Relaxed structures: NiS

Biaxial strain was applied to NiS in the (0001) plane. Positive strain is tensile. The atoms and the rest of the lattice relaxed, so that the only stress is the imposed one.

NiS (P63/mmc), -0.75% biaxial strain in the (0001) plane, relaxed in r2SCAN (VASP):
{"group": "P6_3/mmc", "cell": {"a": 3.387, "c": 5.251}, "sites": [["Ni", "2a", 0, 0, 0], ["S", "2d", "1/3", "2/3", 0.75]]}

NiS (P63/mmc), -0.75% biaxial strain in the (0001) plane, relaxed in PBEsol (VASP):
{"group": "P6_3/mmc", "cell": {"a": 3.38, "c": 5.113}, "sites": [["Ni", "2a", 0, 0, 0], ["S", "2d", "1/3", "2/3", 0.75]]}

NiS (P63/mmc), -0.75% biaxial strain in the (0001) plane, relaxed in LDA (CP2K):
{"group": "P6_3/mmc", "cell": {"a": 3.363, "c": 4.997}, "sites": [["Ni", "2a", 0, 0, 0], ["S", "2d", "1/3", "2/3", 0.75]]}

NiS (P63/mmc), -1.5% biaxial strain in the (0001) plane, relaxed in r2SCAN (VASP):
{"group": "P6_3/mmc", "cell": {"a": 3.362, "c": 5.292}, "sites": [["Ni", "2a", 0, 0, 0], ["S", "2d", "1/3", "2/3", 0.75]]}

NiS (P63/mmc), -1.5% biaxial strain in the (0001) plane, relaxed in PBEsol (VASP):
{"group": "P6_3/mmc", "cell": {"a": 3.355, "c": 5.154}, "sites": [["Ni", "2a", 0, 0, 0], ["S", "2d", "1/3", "2/3", 0.75]]}

NiS (P63/mmc), -1.5% biaxial strain in the (0001) plane, relaxed in LDA (CP2K):
{"group": "P6_3/mmc", "cell": {"a": 3.338, "c": 5.036}, "sites": [["Ni", "2a", 0, 0, 0], ["S", "2d", "1/3", "2/3", 0.75]]}

NiS (P63/mmc), -2.25% biaxial strain in the (0001) plane, relaxed in r2SCAN (VASP):
{"group": "P6_3/mmc", "cell": {"a": 3.336, "c": 5.334}, "sites": [["Ni", "2a", 0, 0, 0], ["S", "2d", "1/3", "2/3", 0.75]]}

NiS (P63/mmc), -2.25% biaxial strain in the (0001) plane, relaxed in PBEsol (VASP):
{"group": "P6_3/mmc", "cell": {"a": 3.329, "c": 5.199}, "sites": [["Ni", "2a", 0, 0, 0], ["S", "2d", "1/3", "2/3", 0.75]]}

NiS (P63/mmc), -2.25% biaxial strain in the (0001) plane, relaxed in LDA (CP2K):
{"group": "P6_3/mmc", "cell": {"a": 3.312, "c": 5.079}, "sites": [["Ni", "2a", 0, 0, 0], ["S", "2d", "1/3", "2/3", 0.75]]}

NiS (P63/mmc), -2.25% biaxial strain in the (0001) plane, other dimensions held, relaxed in r2SCAN (VASP):
{"group": "P6_3/mmc", "cell": {"a": 3.336, "c": 5.212}, "sites": [["Ni", "2a", 0, 0, 0], ["S", "2d", "1/3", "2/3", 0.75]]}

NiS (P63/mmc), -2.25% biaxial strain in the (0001) plane, other dimensions held, relaxed in PBEsol (VASP):
{"group": "P6_3/mmc", "cell": {"a": 3.329, "c": 5.075}, "sites": [["Ni", "2a", 0, 0, 0], ["S", "2d", "1/3", "2/3", 0.75]]}

NiS (P63/mmc), -2.25% biaxial strain in the (0001) plane, other dimensions held, relaxed in LDA (CP2K):
{"group": "P6_3/mmc", "cell": {"a": 3.312, "c": 4.961}, "sites": [["Ni", "2a", 0, 0, 0], ["S", "2d", "1/3", "2/3", 0.75]]}
